Relaxed structures: Hf2Zr2S7Se

In Hf2Zr2S7Se, one S atom in 28 (site 1 of 7) was replaced by P or Br. All runs used one cell of 48 atoms, in which the atoms and the lattice relaxed.

Hf2Zr2S7Se (P3m1), relaxed in r2SCAN+D3(BJ)-ATM:
{"group": "P3m1", "cell": {"a": 3.671, "c": 23.761}, "sites": [["Hf", "1b", "1/3", "2/3", 0.5006], ["Hf", "1b", "1/3", "2/3", 0.7484], ["S", "1a", 0, 0, 0.1921], ["S", "1a", 0, 0, 0.4409], ["S", "1a", 0, 0, 0.6888], ["S", "1a", 0, 0, 0.9355], ["S", "1c", "2/3", "1/3", 0.3135], ["S", "1c", "2/3", "1/3", 0.5602], ["S", "1c", "2/3", "1/3", 0.8081], ["Se", "1c", "2/3", "1/3", 0.0641], ["Zr", "1b", "1/3", "2/3", 0.2528], ["Zr", "1b", "1/3", "2/3", 0.995]]}

Hf2Zr2S7Se (P3m1), relaxed in HSE06+D3(BJ):
{"group": "P3m1", "cell": {"a": 3.622, "c": 22.803}, "sites": [["Hf", "1a", 0, 0, 0.5003], ["Hf", "1a", 0, 0, 0.7487], ["S", "1b", "1/3", "2/3", 0.3157], ["S", "1b", "1/3", "2/3", 0.5631], ["S", "1b", "1/3", "2/3", 0.8115], ["S", "1c", "2/3", "1/3", 0.189], ["S", "1c", "2/3", "1/3", 0.4375], ["S", "1c", "2/3", "1/3", 0.6859], ["S", "1c", "2/3", "1/3", 0.933], ["Se", "1b", "1/3", "2/3", 0.0673], ["Zr", "1a", 0, 0, 0.2524], ["Zr", "1a", 0, 0, 0.9953]]}

P substituting for S (site 1 of 7) in Hf2Zr2S7Se (P3m1), 1 in 28, spin-polarized, relaxed in r2SCAN+D3(BJ):
{"group": "P3m1", "cell": {"a": 7.337, "c": 23.43}, "sites": [["Hf", "1c", "2/3", "1/3", 0.2511], ["Hf", "1c", "2/3", "1/3", 0.5005], ["Hf", "3d", 0.1666, 0.3333, 0.5004], ["Hf", "3d", 0.1667, 0.3333, 0.251], ["P", "1a", 0, 0, 0.8126], ["S", "1a", 0, 0, 0.064], ["S", "1a", 0, 0, 0.3115], ["S", "1a", 0, 0, 0.5608], ["S", "1b", "1/3", "2/3", 0.1904], ["S", "1b", "1/3", "2/3", 0.4398], ["S", "1b", "1/3", "2/3", 0.6868], ["S", "3d", 0.0001, 0.5, 0.3115], ["S", "3d", 0.0001, 0.5001, 0.5609], ["S", "3d", 0.3334, 0.1667, 0.1905], ["S", "3d", 0.3335, 0.1668, 0.4399], ["S", "3d", 0.3337, 0.1669, 0.6869], ["S", "3d", 0.5006, 0.0012, 0.8101], ["S", "3d", 0.5011, 0.0023, 0.0633], ["Se", "1b", "1/3", "2/3", 0.9338], ["Se", "3d", 0.3305, 0.1652, 0.9328], ["Zr", "1c", "2/3", "1/3", 0.0018], ["Zr", "1c", "2/3", "1/3", 0.7492], ["Zr", "3d", 0.1662, 0.3323, 0.7483], ["Zr", "3d", 0.1668, 0.3336, 0.0035]]}

P substituting for S (site 1 of 7) in Hf2Zr2S7Se (P3m1), 1 in 28, spin-polarized, relaxed in rVV10 (doubtful):
{"group": "P3m1", "cell": {"a": 7.404, "c": 23.389}, "sites": [["Hf", "1c", "2/3", "1/3", 0.2516], ["Hf", "1c", "2/3", "1/3", 0.5], ["Hf", "3d", 0.1667, 0.3333, 0.4999], ["Hf", "3d", "1/6", "1/3", 0.2515], ["P", "1a", 0, 0, 0.8133], ["S", "1a", 0, 0, 0.0657], ["S", "1a", 0, 0, 0.3129], ["S", "1a", 0, 0, 0.5612], ["S", "1b", "1/3", "2/3", 0.1899], ["S", "1b", "1/3", "2/3", 0.4383], ["S", "1b", "1/3", "2/3", 0.6853], ["S", "3d", 0.0001, 0.5001, 0.3129], ["S", "3d", 0.0001, 0.5001, 0.5613], ["S", "3d", 0.3334, 0.1667, 0.19], ["S", "3d", 0.3335, 0.1668, 0.4383], ["S", "3d", 0.3348, 0.1674, 0.685], ["S", "3d", 0.5006, 0.0013, 0.8104], ["S", "3d", 0.5009, 0.0018, 0.0652], ["Se", "1b", "1/3", "2/3", 0.9331], ["Se", "3d", 0.331, 0.1655, 0.9323], ["Zr", "1c", "2/3", "1/3", 0.0033], ["Zr", "1c", "2/3", "1/3", 0.7486], ["Zr", "3d", 0.1651, 0.3301, 0.7476], ["Zr", "3d", 0.1667, 0.3335, 0.0046]]}

P substituting for S (site 1 of 7) in Hf2Zr2S7Se (P3m1), 1 in 28, spin-polarized, relaxed in r2SCAN+D3(BJ)-ATM:
{"group": "P3m1", "cell": {"a": 7.346, "c": 23.581}, "sites": [["Hf", "1c", "2/3", "1/3", 0.251], ["Hf", "1c", "2/3", "1/3", 0.5006], ["Hf", "3d", 0.1666, 0.3333, 0.5005], ["Hf", "3d", 0.1667, 0.3333, 0.251], ["P", "1a", 0, 0, 0.8122], ["S", "1a", 0, 0, 0.0634], ["S", "1a", 0, 0, 0.311], ["S", "1a", 0, 0, 0.5604], ["S", "1b", "1/3", "2/3", 0.1908], ["S", "1b", "1/3", "2/3", 0.4403], ["S", "1b", "1/3", "2/3", 0.6873], ["S", "3d", 0.0001, 0.5, 0.311], ["S", "3d", 0.0001, 0.5001, 0.5605], ["S", "3d", 0.3334, 0.1667, 0.1909], ["S", "3d", 0.3335, 0.1668, 0.4404], ["S", "3d", 0.3337, 0.1669, 0.6874], ["S", "3d", 0.5006, 0.0012, 0.8099], ["S", "3d", 0.5011, 0.0022, 0.0627], ["Se", "1b", "1/3", "2/3", 0.9341], ["Se", "3d", 0.3306, 0.1653, 0.9332], ["Zr", "1c", "2/3", "1/3", 0.0017], ["Zr", "1c", "2/3", "1/3", 0.7494], ["Zr", "3d", 0.1662, 0.3324, 0.7484], ["Zr", "3d", 0.1668, 0.3336, 0.0034]]}

Br substituting for S (site 1 of 7) in Hf2Zr2S7Se (P3m1), 1 in 28, spin-polarized, relaxed in r2SCAN+D3(BJ):
{"group": "P3m1", "cell": {"a": 7.327, "c": 23.745}, "sites": [["Br", "1a", 0, 0, 0.8167], ["Hf", "1c", "2/3", "1/3", 0.2521], ["Hf", "1c", "2/3", "1/3", 0.4984], ["Hf", "3d", 0.1666, 0.3332, 0.4984], ["Hf", "3d", 0.1667, 0.3333, 0.2521], ["S", "1a", 0, 0, 0.0664], ["S", "1a", 0, 0, 0.3119], ["S", "1a", 0, 0, 0.5582], ["S", "1b", "1/3", "2/3", 0.1923], ["S", "1b", "1/3", "2/3", 0.4386], ["S", "1b", "1/3", "2/3", 0.6811], ["S", "3d", 0, 0.5, 0.312], ["S", "3d", 0.0011, 0.5006, 0.0669], ["S", "3d", 0.0026, 0.5013, 0.8062], ["S", "3d", 0.3301, 0.165, 0.6847], ["S", "3d", 0.3333, 0.1667, 0.1923], ["S", "3d", 0.3334, 0.1667, 0.4386], ["S", "3d", 0.5001, 0.0001, 0.5583], ["Se", "1b", "1/3", "2/3", 0.9375], ["Se", "3d", 0.3354, 0.1677, 0.938], ["Zr", "1c", "2/3", "1/3", 0.008], ["Zr", "1c", "2/3", "1/3", 0.7452], ["Zr", "3d", 0.1667, 0.3335, 0.0068], ["Zr", "3d", 0.1724, 0.3448, 0.7434]]}

Br substituting for S (site 1 of 7) in Hf2Zr2S7Se (P3m1), 1 in 28, spin-polarized, relaxed in rVV10:
{"group": "P3m1", "cell": {"a": 7.401, "c": 23.677}, "sites": [["Br", "1a", 0, 0, 0.8178], ["Hf", "1c", "2/3", "1/3", 0.2524], ["Hf", "1c", "2/3", "1/3", 0.4982], ["Hf", "3d", 0.1666, 0.3332, 0.4982], ["Hf", "3d", 0.1667, 0.3333, 0.2524], ["S", "1a", 0, 0, 0.0675], ["S", "1a", 0, 0, 0.3132], ["S", "1a", 0, 0, 0.559], ["S", "1b", "1/3", "2/3", 0.1916], ["S", "1b", "1/3", "2/3", 0.4375], ["S", "1b", "1/3", "2/3", 0.6797], ["S", "3d", 0.0014, 0.5007, 0.0681], ["S", "3d", 0.0027, 0.5014, 0.8069], ["S", "3d", 0.33, 0.165, 0.6837], ["S", "3d", 0.3333, 0.1666, 0.1916], ["S", "3d", 0.3334, 0.1667, 0.4375], ["S", "3d", 0.5, 0, 0.3132], ["S", "3d", 0.5001, 0.0002, 0.5591], ["Se", "1b", "1/3", "2/3", 0.9362], ["Se", "3d", 0.336, 0.168, 0.9369], ["Zr", "1c", "2/3", "1/3", 0.0088], ["Zr", "1c", "2/3", "1/3", 0.745], ["Zr", "3d", 0.1667, 0.3334, 0.0072], ["Zr", "3d", 0.1726, 0.3452, 0.743]]}

Br substituting for S (site 1 of 7) in Hf2Zr2S7Se (P3m1), 1 in 28, spin-polarized, relaxed in r2SCAN+D3(BJ)-ATM:
{"group": "P3m1", "cell": {"a": 7.336, "c": 23.916}, "sites": [["Br", "1a", 0, 0, 0.8163], ["Hf", "1c", "2/3", "1/3", 0.2521], ["Hf", "1c", "2/3", "1/3", 0.4984], ["Hf", "3d", 0.1666, 0.3332, 0.4984], ["Hf", "3d", 0.1667, 0.3333, 0.2521], ["S", "1a", 0, 0, 0.066], ["S", "1a", 0, 0, 0.3115], ["S", "1a", 0, 0, 0.5578], ["S", "1b", "1/3", "2/3", 0.1928], ["S", "1b", "1/3", "2/3", 0.4391], ["S", "1b", "1/3", "2/3", 0.6815], ["S", "3d", 0, 0.5, 0.3115], ["S", "3d", 0.001, 0.5005, 0.0665], ["S", "3d", 0.0026, 0.5013, 0.8057], ["S", "3d", 0.33, 0.165, 0.6852], ["S", "3d", 0.3333, 0.1667, 0.1928], ["S", "3d", 0.3334, 0.1667, 0.4391], ["S", "3d", 0.5, 0.0001, 0.5578], ["Se", "1b", "1/3", "2/3", 0.938], ["Se", "3d", 0.3353, 0.1676, 0.9385], ["Zr", "1c", "2/3", "1/3", 0.008], ["Zr", "1c", "2/3", "1/3", 0.7451], ["Zr", "3d", 0.1667, 0.3335, 0.0068], ["Zr", "3d", 0.1724, 0.3448, 0.7434]]}

Br substituting for S (site 1 of 7) in Hf2Zr2S7Se (P3m1), 1 in 28, spin-polarized, relaxed in HSE06+D3(BJ):
{"group": "P3m1", "cell": {"a": 7.235, "c": 22.962}, "sites": [["Br", "1a", 0, 0, 0.819], ["Hf", "1c", "2/3", "1/3", 0.2518], ["Hf", "1c", "2/3", "1/3", 0.4987], ["Hf", "3d", 0.1666, 0.3332, 0.4988], ["Hf", "3d", 0.1667, 0.3333, 0.2518], ["S", "1a", 0, 0, 0.0682], ["S", "1a", 0, 0, 0.3143], ["S", "1a", 0, 0, 0.5612], ["S", "1b", "1/3", "2/3", 0.1894], ["S", "1b", "1/3", "2/3", 0.4363], ["S", "1b", "1/3", "2/3", 0.6791], ["S", "3d", 0.0016, 0.5008, 0.0688], ["S", "3d", 0.0026, 0.5013, 0.8091], ["S", "3d", 0.3305, 0.1653, 0.6829], ["S", "3d", 0.3333, 0.1666, 0.1893], ["S", "3d", 0.3333, 0.1666, 0.4362], ["S", "3d", 0.5, 0, 0.3142], ["S", "3d", 0.5001, 0.0003, 0.5612], ["Se", "1b", "1/3", "2/3", 0.9345], ["Se", "3d", 0.3364, 0.1682, 0.9353], ["Zr", "1c", "2/3", "1/3", 0.008], ["Zr", "1c", "2/3", "1/3", 0.7458], ["Zr", "3d", 0.1668, 0.3335, 0.0063], ["Zr", "3d", 0.1721, 0.3443, 0.7439]]}
